Monoclinic GaB3NPAs2 from first principles

GaB3NPAs2 was derived from Ga4NPAs2 (I-42m; itself made from GaP by substitution) by replacing 75% of the Ga by Al in an ordered pattern, then replacing Al by B.

Structure relaxed by r2SCAN in the program VASP. Also run on that structure: the hybrid HSE06 (VASP). Relaxed separately: PBEsol (VASP).

Computing times, on virtual CPUs of a shared Intel Xeon server
Method | k-points | One run
r2SCAN (VASP) | 7×7×7 | 3.2 min on 2 CPUs
PBEsol (VASP) | 7×7×7 | 2.3 min on 1 CPU
LAK (VASP) | 7×7×7 | 4.3 min on 2 CPUs
MGGAC (VASP) | 7×7×7 | 5.1 min on 1 CPU
PBEsol0 (VASP) | 3×3×3 | 3.5 min on 4 CPUs
HSE06 (VASP) | 3×3×3 | 2.9 min on 4 CPUs
One run is the wall time to compute the 8-atom cell from scratch, at fixed geometry with those k-points, plus any analysis of its bands, orbitals and charges, which differs between methods. Semilocal runs correct the energies, forces and stresses of PBEsol0 (VASP) and HSE06 (VASP) for a coarse k-mesh, and a single run's time leaves them out.

The formation energy's elemental references include orthorhombic P. Optical values are for the mean permittivity over polarisations, from direct transitions, broadened by 0.1 eV or more, and lack excitons, local fields and phonons. They have a k-mesh of their own (10×10×10), which can leave them a few per cent off. For HSE06 they come from the transitions of r2SCAN, all moved by the difference between the direct gaps, which can jump by a few tenths of an eV where that gap changes its k-point or its bands. The onset of absorption is not the band gap. In tests on known crystals, it was typically 23% too low in PBEsol and 8% too low in r2SCAN, but 9% too high with the hybrid HSE06. In tests on transparent crystals, the index at 589 nm was typically 11% too high in PBEsol and 6% too high in r2SCAN, and 3 or 4% off with the hybrid HSE06. The HSE06 k-mesh is coarse, which can put its gap about 0.1 eV off.

The crystal is monoclinic, Cm (No. 8), with a = 6.655 Å, b = 6.622 Å, c = 5.629 Å, β = 125.0°. Its sites are N 2a (0.459, 0, 0.977); P 2a (0.024, 0, 0.991); B 4b (0.387, 0.208, 0.781), 2a (0.391, 0, 0.209); Ga 2a (0.825, 0, 0.220); As 4b (0.013, 0.274, 0.520). Ga has 2 As at 2.30, 1 N at 2.00 and 1 P at 2.32 Å; B has 2 As at 2.07 to 2.09, 1 N at 1.62 to 1.65 and 1 P at 2.00 to 2.17 Å.

Band gap (eV): r2SCAN gives 0.70, HSE06 gives 1.17, PBEsol gives 0.34
Formation energy (eV/atom): r2SCAN gives −0.077, PBEsol gives −0.056
Volume per atom (Å³): r2SCAN gives 12.70, PBEsol gives 12.56
Onset of strong absorption (10 per μm), in eV: r2SCAN gives 2.92, HSE06 gives 3.29, PBEsol gives 2.52
Reflectance at 589 nm (%): r2SCAN gives 30.1, HSE06 gives 28.2, PBEsol gives 34.1
Refractive index at 589 nm: r2SCAN gives 3.42, HSE06 gives 3.26, PBEsol gives 3.80

In r2SCAN the gap is direct. The hybrid PBEsol0 in the program VASP disagrees on the band gap, giving 1.76 eV.

At 0 K, PBEsol finds no imaginary vibration at the zone centre.